Cubic CrPdNi4 from first principles

This crystal was derived from WPdNi4 (F-43m) by replacing W by Cr.

Our DFT code relaxed the cell in r2SCAN, with our DFT code's soft PAW datasets, plane waves to 500 eV, Gaussian smearing of 0.1 eV. A copy was also relaxed with the hybrid HSE06 (our DFT code) and PBEsol (our DFT code).

Computing times, on virtual CPUs of a shared Intel Xeon server
Method | k-points | One run
r2SCAN (our DFT code) | 10×10×10 | 1.9 min on 1 CPU
PBEsol (our DFT code) | 10×10×10 | 64 s on 1 CPU
r2SCAN+SOC (VASP) | 10×10×10 | not given
r2SCAN+rVV10 (VASP) | 10×10×10 | not given
MS-PBEl (VASP) | 10×10×10 | not given
HSE06 (our DFT code) | 8×8×8 | 94 s on 12 CPUs
RPA@PBEsol (VASP) | n/a | not given
PBEsol+DMFT (w2dynamics) | 16×16×16 | not given
One run is the wall time to compute the 6-atom cell from scratch, at fixed geometry with those k-points, plus any analysis of its bands, orbitals and charges, which differs between methods. The RPA's time for a cell covers about twenty starts of its program, on the primitive cell and several k-meshes, which count as one run. DMFT's k-points and times are for primitive cells, which can have fewer atoms, and one run covers its bands and all the iterations of its loop.

r2SCAN tends to overstate a metal's moments. HSE06 tends to make a metal's bands too wide and its moments too large, so a GGA is often nearer to measurement. The density of states is a broadened average over interpolated bands, and can be 20% or more from the value at the Fermi level itself. Bulk CrPdNi4 was computed with parallel spins. At its relaxed geometry under PBEsol, the lower of two antiparallel starts ends about 170 meV per magnetic atom lower, so the moment, gap and stability given are not the ground state's. That test may not hold for r2SCAN, which finds much larger moments.

data_CrPdNi4
_symmetry_space_group_name_H-M 'F-43m'
_symmetry_Int_Tables_number 216
_cell_length_a 6.618
_cell_length_b 6.618
_cell_length_c 6.618
_cell_angle_alpha 90
_cell_angle_beta 90
_cell_angle_gamma 90
loop_
_atom_site_label
_atom_site_fract_x
_atom_site_fract_y
_atom_site_fract_z
Ni1 0.1244 0.1244 0.6244
Pd1 0.25 0.25 0.25
Cr1 0 0 0

At 0 K, r2SCAN finds no imaginary vibration at the zone centre. In r2SCAN it is unstable against its elements. The RPA's numerical error is about 5 meV per atom in a crystal with a clear gap and 15 in one without (40 in a magnetic metal), or at times three times that, so it doesn't resolve smaller differences. Its formation energies count from magnetic elements whose own energies can be 0.1 to 0.2 eV per atom off. In RPA@PBEsol (VASP), at the r2SCAN geometry and so with some strain energy, this crystal's formation energy from the elements is 0.079 eV/atom.

Property | Method and value
Formation energy (eV/atom) | r2SCAN gives 0.079, HSE06 gives 0.024, PBEsol gives 0.104
Spin moment per atom (μB) | r2SCAN gives 1.05, HSE06 gives 1.21, PBEsol gives 0.26
Volume per atom (Å³) | r2SCAN gives 12.08, HSE06 gives 12.56, PBEsol gives 11.54
Bulk modulus (GPa) | PBEsol gives 188
Density of states at E_F (states/eV per atom) | r2SCAN gives 1.72, HSE06 gives 0.42, PBEsol gives 1.95
Shear modulus (GPa) | PBEsol gives 89

It has no band gap in r2SCAN, and the states at the Fermi level are mainly Ni d and Cr d. It has none in HSE06 either. Dynamical mean-field theory (PBEsol+DMFT in w2dynamics; U = 4.5 eV and J = 0.7 eV on Cr d; U = 8.5 eV and J = 0.93 eV on Ni d; U = 5.1 eV and J = 0.7 eV on Pd d) describes the paramagnet at 600 K. Such results depend on U and J. The paramagnet is a metal whose carriers scatter off the localised d electrons of Cr, so no mass enhancement is given. It has unscreened d moments of up to 4.1 μB.